CsNaNiF4 (I4mm)

This crystal was derived from KNaNiF4 (I4mm; itself made from K2NiF4 by substitution) by replacing K by Cs.

How was it computed?
Structure relaxed by PBEsol in the program GPAW. Relaxed separately: the machine-learned potential SevenNet-0.

Computing times, on virtual CPUs of a shared server
Method | k-points | One run
PBEsol (GPAW) | 6×6×6 | 4.7 min on 6 CPUs
SevenNet-0 | n/a | under 1 s on 1 CPU
One run is the wall time to compute the 7-atom cell from scratch, at fixed geometry with those k-points, plus any analysis of its bands, orbitals and charges, which differs between methods.

A machine-learned potential finds that this structure, once disturbed, distorts and gains at least 11 meV per atom. The spins were started parallel, and another order may lie lower.

What does the calculation predict?
Band gap (eV): PBEsol gives 0.54
Formation energy (eV/atom): PBEsol gives −2.214
Spin moment per atom (μB): PBEsol gives 0.29
Volume per atom (Å³): PBEsol gives 16.93, SevenNet-0 gives 18.17
Bulk modulus (GPa): SevenNet-0 gives 29

In PBEsol the valence edge is mainly Ni d; the conduction edge is mainly Ni d. In Quantum ESPRESSO, PBEsol gives a band gap of 0.38 eV.

What is known of its stability?
At 0 K, SevenNet-0 finds it unstable, with imaginary vibration in a supercell of 28 atoms (down to 82i cm⁻¹).

Where are the atoms?
The crystal is tetragonal (I4mm). Its primitive cell in JSON:
{"lattice_angstrom": [[2.8629, 0.0, 2.8629], [2.8629, 0.0, -2.8629], [0.0, 7.2276, 2.8629]], "species": ["F", "F", "F", "F", "Na", "Cs", "Ni"], "fractional": [[0.0152, 0.4848, 0.9697], [0.5152, 0.9848, 0.9697], [0.145, 0.855, 0.7099], [0.873, 0.127, 0.254], [0.6004, 0.3996, 0.7992], [0.3423, 0.6577, 0.3154], [0.0089, 0.9911, 0.9821]]}

Na has 4 F at 2.37 Å; Ni has 6 F at 1.96 to 2.03 Å.